Relaxed structures: Ag2O3

A uniaxial stress strained Ag2O3 along [001]. Positive strain is tensile. The atoms and the rest of the lattice relaxed, so that the only stress is the imposed one.

Ag2O3 (Fdd2), relaxed in AM05 (VASP):
{"group": "Fdd2", "cell": {"a": 10.419, "b": 12.769, "c": 3.77}, "sites": [["Ag", "16b", 0.1169, 0.2965, 0.5005], ["O", "8a", 0, 0, 0.9215], ["O", "16b", 0.016, 0.1676, 0.3783]]}

Ag2O3 (Fdd2), relaxed in r2SCAN+D4+SOC (our DFT code):
{"group": "Fdd2", "cell": {"a": 10.475, "b": 12.894, "c": 3.645}, "sites": [["Ag", "16b", 0.1178, 0.2966, 0.5012], ["O", "8a", 0, 0, 0.9097], ["O", "16b", 0.0175, 0.1677, 0.3836]]}

Ag2O3 (Fdd2), -1.5% uniaxial strain along [001], relaxed in HSE06 (our DFT code):
{"group": "Fdd2", "cell": {"a": 10.47, "b": 12.799, "c": 3.761}, "sites": [["Ag", "16b", 0.1169, 0.2962, 0.5023], ["O", "8a", 0, 0, 0.9322], ["O", "16b", 0.0193, 0.1682, 0.3712]]}

Ag2O3 (Fdd2), -1.5% uniaxial strain along [001], relaxed in r2SCAN (our DFT code):
{"group": "Fdd2", "cell": {"a": 10.535, "b": 12.966, "c": 3.64}, "sites": [["Ag", "16b", 0.1176, 0.2034, 0.9987], ["O", "8a", 0, 0, 0.0881], ["O", "16b", 0.0184, 0.3322, 0.1177]]}

Ag2O3 (Fdd2), -1.5% uniaxial strain along [001], relaxed in AM05 (VASP):
{"group": "Fdd2", "cell": {"a": 10.455, "b": 12.831, "c": 3.713}, "sites": [["Ag", "16b", 0.1171, 0.2966, 0.5007], ["O", "8a", 0, 0, 0.9184], ["O", "16b", 0.017, 0.1677, 0.3797]]}

Ag2O3 (Fdd2), -1.5% uniaxial strain along [001], relaxed in r2SCAN+D4+SOC (our DFT code):
{"group": "Fdd2", "cell": {"a": 10.518, "b": 12.962, "c": 3.589}, "sites": [["Ag", "16b", 0.1178, 0.2967, 0.5015], ["O", "8a", 0, 0, 0.907], ["O", "16b", 0.0187, 0.1678, 0.3846]]}

Ag2O3 (Fdd2), -1.5% uniaxial strain along [001], relaxed in vdW-DF2 (SIESTA):
{"group": "Fdd2", "cell": {"a": 11.064, "b": 13.581, "c": 3.711}, "sites": [["Ag", "16b", 0.1174, 0.2982, 0.497], ["O", "8a", 0, 0, 0.8979], ["O", "16b", 0.0173, 0.1679, 0.3936]]}

Ag2O3 (Fdd2), +1.5% uniaxial strain along [001], relaxed in HSE06 (our DFT code):
{"group": "Fdd2", "cell": {"a": 10.4, "b": 12.686, "c": 3.876}, "sites": [["Ag", "16b", 0.1167, 0.2039, 0.9981], ["O", "8a", 0, 0, 0.0624], ["O", "16b", 0.0174, 0.3319, 0.1311]]}

Ag2O3 (Fdd2), +1.5% uniaxial strain along [001], relaxed in PBEsol (our DFT code):
{"group": "Fdd2", "cell": {"a": 10.399, "b": 12.757, "c": 3.757}, "sites": [["Ag", "16b", 0.1172, 0.2966, 0.5003], ["O", "8a", 0, 0, 0.9173], ["O", "16b", 0.0154, 0.1675, 0.3807]]}

Ag2O3 (Fdd2), +1.5% uniaxial strain along [001], relaxed in r2SCAN (our DFT code):
{"group": "Fdd2", "cell": {"a": 10.456, "b": 12.838, "c": 3.751}, "sites": [["Ag", "16b", 0.1174, 0.2964, 0.5008], ["O", "8a", 0, 0, 0.9175], ["O", "16b", 0.0162, 0.1676, 0.3801]]}

Ag2O3 (Fdd2), +1.5% uniaxial strain along [001], relaxed in AM05 (VASP):
{"group": "Fdd2", "cell": {"a": 10.384, "b": 12.709, "c": 3.826}, "sites": [["Ag", "16b", 0.1168, 0.2036, 0.9996], ["O", "8a", 0, 0, 0.0754], ["O", "16b", 0.0151, 0.3324, 0.1231]]}

Ag2O3 (Fdd2), +1.5% uniaxial strain along [001], relaxed in r2SCAN+D4+SOC (our DFT code):
{"group": "Fdd2", "cell": {"a": 10.436, "b": 12.832, "c": 3.698}, "sites": [["Ag", "16b", 0.1177, 0.2965, 0.5009], ["O", "8a", 0, 0, 0.9124], ["O", "16b", 0.0164, 0.1676, 0.3825]]}

Ag2O3 (Fdd2), +1.5% uniaxial strain along [001], relaxed in vdW-DF2 (SIESTA):
{"group": "Fdd2", "cell": {"a": 10.993, "b": 13.428, "c": 3.824}, "sites": [["Ag", "16b", 0.1169, 0.298, 0.4964], ["O", "8a", 0, 0, 0.9052], ["O", "16b", 0.0153, 0.1675, 0.3906]]}

Ag2O3 (Fdd2), +3% uniaxial strain along [001], relaxed in HSE06 (our DFT code):
{"group": "Fdd2", "cell": {"a": 10.368, "b": 12.63, "c": 3.933}, "sites": [["Ag", "16b", 0.1165, 0.296, 0.5017], ["O", "8a", 0, 0, 0.9403], ["O", "16b", 0.0165, 0.1681, 0.3677]]}

Ag2O3 (Fdd2), +3% uniaxial strain along [001], relaxed in PBEsol (our DFT code):
{"group": "Fdd2", "cell": {"a": 10.363, "b": 12.697, "c": 3.813}, "sites": [["Ag", "16b", 0.1171, 0.2035, 0.9999], ["O", "8a", 0, 0, 0.0797], ["O", "16b", 0.0144, 0.3326, 0.1207]]}

Ag2O3 (Fdd2), +3% uniaxial strain along [001], relaxed in r2SCAN (our DFT code):
{"group": "Fdd2", "cell": {"a": 10.419, "b": 12.776, "c": 3.806}, "sites": [["Ag", "16b", 0.1173, 0.2037, 0.9994], ["O", "8a", 0, 0, 0.0797], ["O", "16b", 0.0152, 0.3325, 0.1211]]}

Ag2O3 (Fdd2), +3% uniaxial strain along [001], relaxed in AM05 (VASP):
{"group": "Fdd2", "cell": {"a": 10.35, "b": 12.65, "c": 3.883}, "sites": [["Ag", "16b", 0.1166, 0.2036, 0.9997], ["O", "8a", 0, 0, 0.0722], ["O", "16b", 0.0141, 0.3325, 0.1245]]}

Ag2O3 (Fdd2), +3% uniaxial strain along [001], relaxed in r2SCAN+D4+SOC (our DFT code):
{"group": "Fdd2", "cell": {"a": 10.398, "b": 12.769, "c": 3.753}, "sites": [["Ag", "16b", 0.1175, 0.2964, 0.5007], ["O", "8a", 0, 0, 0.9152], ["O", "16b", 0.0153, 0.1675, 0.3814]]}

Ag2O3 (Fdd2), +3% uniaxial strain along [001], relaxed in vdW-DF2 (SIESTA):
{"group": "Fdd2", "cell": {"a": 10.956, "b": 13.357, "c": 3.88}, "sites": [["Ag", "16b", 0.1168, 0.2021, 0.0038], ["O", "8a", 0, 0, 0.0915], ["O", "16b", 0.0143, 0.3327, 0.1109]]}

Ag2O3 (Fdd2), +3% uniaxial strain along [001], other dimensions held, relaxed in HSE06 (our DFT code):
{"group": "Fdd2", "cell": {"a": 10.434, "b": 12.742, "c": 3.933}, "sites": [["Ag", "16b", 0.1163, 0.296, 0.502], ["O", "8a", 0, 0, 0.944], ["O", "16b", 0.0179, 0.1683, 0.3656]]}

Ag2O3 (Fdd2), +3% uniaxial strain along [001], other dimensions held, relaxed in PBEsol (our DFT code):
{"group": "Fdd2", "cell": {"a": 10.436, "b": 12.819, "c": 3.813}, "sites": [["Ag", "16b", 0.1168, 0.2035, 0.9996], ["O", "8a", 0, 0, 0.0753], ["O", "16b", 0.016, 0.3323, 0.1231]]}

Ag2O3 (Fdd2), +3% uniaxial strain along [001], other dimensions held, relaxed in r2SCAN (our DFT code):
{"group": "Fdd2", "cell": {"a": 10.495, "b": 12.902, "c": 3.806}, "sites": [["Ag", "16b", 0.117, 0.2037, 0.9991], ["O", "8a", 0, 0, 0.0755], ["O", "16b", 0.0168, 0.3322, 0.1235]]}

Ag2O3 (Fdd2), +3% uniaxial strain along [001], other dimensions held, relaxed in AM05 (VASP):
{"group": "Fdd2", "cell": {"a": 10.419, "b": 12.769, "c": 3.883}, "sites": [["Ag", "16b", 0.1163, 0.2036, 0.9996], ["O", "8a", 0, 0, 0.0681], ["O", "16b", 0.0156, 0.3323, 0.1268]]}

Ag2O3 (Fdd2), +3% uniaxial strain along [001], other dimensions held, relaxed in r2SCAN+D4+SOC (our DFT code):
{"group": "Fdd2", "cell": {"a": 10.477, "b": 12.895, "c": 3.753}, "sites": [["Ag", "16b", 0.1173, 0.2964, 0.501], ["O", "8a", 0, 0, 0.9195], ["O", "16b", 0.0169, 0.1677, 0.3789]]}

Ag2O3 (Fdd2), +3% uniaxial strain along [001], other dimensions held, relaxed in vdW-DF2 (SIESTA):
{"group": "Fdd2", "cell": {"a": 11.028, "b": 13.508, "c": 3.88}, "sites": [["Ag", "16b", 0.1166, 0.2021, 0.0035], ["O", "8a", 0, 0, 0.0877], ["O", "16b", 0.0158, 0.3323, 0.1131]]}
